Orthorhombic Gd2Fe2CoSi9 from first principles

The starting structure is that of Tm2Co3Ga9 (Cmcm), with Tm replaced by Gd, Ga replaced by Si, and the Co on one of its sites replaced by Fe.

Method
VASP relaxed the atoms and the lattice in PBE+U, with PBE PAW potentials (Si, Fe_pv, Co, Gd), a 520 eV cutoff, Gaussian smearing of 0.1 eV, U = 6 eV on Gd f and 4×4×3 k-points along the computed cell's own vectors. The spins are collinear and spin–orbit coupling is left out, so no moment has an orbital part. An atom's moment is the part within a sphere round it, so the atoms' moments needn't add up to the cell's. In a test, a search of spin orders like the one below ended with antiparallel spins for three in four known antiferromagnets, and with parallel ones for seven in eight ferromagnets.

Computing times, on virtual CPUs of a shared server
Method | k-points | Work | Runs | Total CPU time
PBE+U (VASP) | 4×4×3 | 1 cell of 28 atoms, relaxed | 11 | 40 h
A total includes any relaxation, mostly from another method's geometry, and further runs for band edges, spin states, other properties or references, whose cells and meshes can differ.

The PBE+U formation energy is against the pure elements, each relaxed by the same method, and has no fitted corrections. In a test on known compounds, such values lay typically 0.05 eV per atom from measured enthalpies, and over 0.18 in one case of ten. It doesn't show whether the crystal is stable against other compounds.

Structure
The crystal is orthorhombic, Cmcm (No. 63), with a = 12.619 Å, b = 6.944 Å, c = 9.288 Å. These and the sites are of the conventional cell, and the computed one has 28 atoms.

Element | Site | Position | Spin moment in PBE+U (μB)
Si | 16h | 0.1682, 0.1679, 0.0608 | −0.01
Si | 8f | 0, 0.6615, 0.0555 | −0.01
Si | 4c | 0, 0.1480, 1/4 | −0.01
Si | 8g | 0.1150, 0.4262, 1/4 | 0.00
Fe | 8e | 0.3387, 0, 0 | 0.09
Co | 4a | 0, 0, 0 | 0.09
Gd | 8g | 0.3416, 0.3379, 1/4 | 6.90

Results
Property | Method and value
Net spin moment of the 28-atom cell | PBE+U gives 29.05 μB
Formation energy | PBE+U gives −0.349 eV/atom
Volume | PBE+U gives 14.53 Å³ per atom

In PBE+U the state given has parallel spins, and no gap or one of under 0.1 eV. Its spins started with sizes of 3 μB on Fe, 2.5 μB on Co and 7 μB on Gd. The crystal was first relaxed from a start with the spin of Gd opposed to those of the 3d metals, and two other patterns of signs were then tried at that geometry. The first state is the one given. The nearest other had antiparallel spins that cancel, and lay within 1 meV per atom of Gd of it, above or below. So small a difference leaves the true order open. The relaxation kept the symmetry of the atoms and their starting spins. Any distortions of under 0.02 Å were then averaged out.